Monoclinic SrAs2 from first principles

This crystal was derived from CaAs2 (P21/m) by replacing Ca by Sr.

How was it computed?
We optimised the atoms and lattice with plane-wave r2SCAN in VASP, keeping the symmetry. For comparison we relaxed it with PBEsol (VASP) and the machine-learned potential PET-OMat-S.

Computing times, on virtual CPUs of a shared Intel Xeon server
Method | k-points | One run
r2SCAN (VASP) | 10×11×5 | 4.3 min on 4 CPUs
PBEsol (VASP) | 10×11×5 | 4 min on 1 CPU
SCAN (VASP) | 10×11×5 | 7.6 min on 2 CPUs
TASK (VASP) | 10×11×5 | 6.1 min on 2 CPUs
HSE06 (VASP) | 10×10×6 | 91 min on 16 CPUs
PET-OMat-S | n/a | under 1 s on 1 CPU
One run is the wall time to compute the 6-atom cell from scratch, at fixed geometry with those k-points, plus any analysis of its bands, orbitals and charges, which differs between methods. HSE06 (VASP) takes its exact exchange from every second k-point along each axis.

The density of states is a broadened average over interpolated bands, and can be 20% or more from the value at the Fermi level itself.

Where are the atoms?
The crystal is monoclinic (P21/m). Its primitive cell in POSCAR format:
SrAs2
1.0
4.6521 0 0.0303
0 3.8576 0
-1.3853 0 8.6958
Sr As
2 4
Direct
0.1038 0.75 0.224
0.8962 0.25 0.776
0.4387 0.75 0.9069
0.5613 0.25 0.0931
0.6638 0.75 0.4795
0.3362 0.25 0.5205

What does the calculation predict?
Formation energy (eV/atom): r2SCAN gives −0.906, PBEsol gives −0.765, PET-OMat-S gives −0.759
Volume per atom (Å³): r2SCAN gives 26.04, PBEsol gives 24.84, PET-OMat-S gives 26.35
Bulk modulus (GPa): PET-OMat-S gives 40
Density of states at E_F (states/eV per atom): r2SCAN gives 0.07, PBEsol gives 0.16

It has no band gap in r2SCAN, and the states at the Fermi level are mainly As p.

What is known of its stability?
At 0 K, PET-OMat-S finds no imaginary vibration in a supercell of 24 atoms.